Crystal record: Ba6MgLi (I4/mmm)

This crystal was derived from Ba6MgAg (I4/mmm) by replacing Ag by Li.

Method
Structure relaxed by r2SCAN in our DFT code. Relaxed separately: the hybrid HSE06 (our DFT code), PBEsol (our DFT code) and the machine-learned potential PET-OMat-S.

Computing times, on virtual CPUs of a shared AMD EPYC server
Method | k-points | One run
r2SCAN (our DFT code) | 6×6×6 | 2 min on 1 CPU
PBEsol (our DFT code) | 6×6×6 | 46 s on 1 CPU
MS-B86bl (VASP) | 6×6×6 | not given
r2SCAN+SOC (our DFT code) | 6×6×6 | 80 s on 2 CPUs
HSE06 (our DFT code) | 5×5×5 | 43 s on 8 CPUs
PET-OMat-S | n/a | under 1 s on 1 CPU
One run is the wall time to compute the 8-atom cell from scratch, at fixed geometry with those k-points, plus any analysis of its bands, orbitals and charges, which differs between methods.

HSE06 tends to make a metal's bands too wide and its moments too large, so a GGA is often nearer to measurement. The density of states is a broadened average over interpolated bands, and can be 20% or more from the value at the Fermi level itself.

Structure
{"space_group": "I4/mmm (No. 139)", "abc_angstrom": [6.268, 6.268, 22.386], "angles": [90, 90, 90], "sites": [["Mg", "2a", 0, 0, 0], ["Li", "2b", 0, 0, 0.5], ["Ba", "4e", 0, 0, 0.2495], ["Ba", "8g", 0, 0.5, 0.094]]}

Stability
At 0 K, PBEsol finds no imaginary vibration at the zone centre.

Properties
Property | r2SCAN | HSE06 | PBEsol | PET-OMat-S
Formation energy (eV/atom) | 0.003 | −0.003 | 0.005 | 0.004
Volume per atom (Å³) | 54.97 | 55.58 | 49.54 | 53.34
Bulk modulus (GPa) | 10 | 10 | 10 | 9
Density of states at E_F (states/eV per atom) | 1.35 | 1.15 | 1.54 | n/a
Shear modulus (GPa) | 7 | 7 | 8 | 6
Debye temperature from elasticity (K) | 125 | 129 | 130 | 120
Highest phonon at Γ (cm⁻¹) | n/a | 201 | 211 | 204

It has no band gap in r2SCAN, and the states at the Fermi level are mainly Ba d and Ba s. It has none in HSE06 either.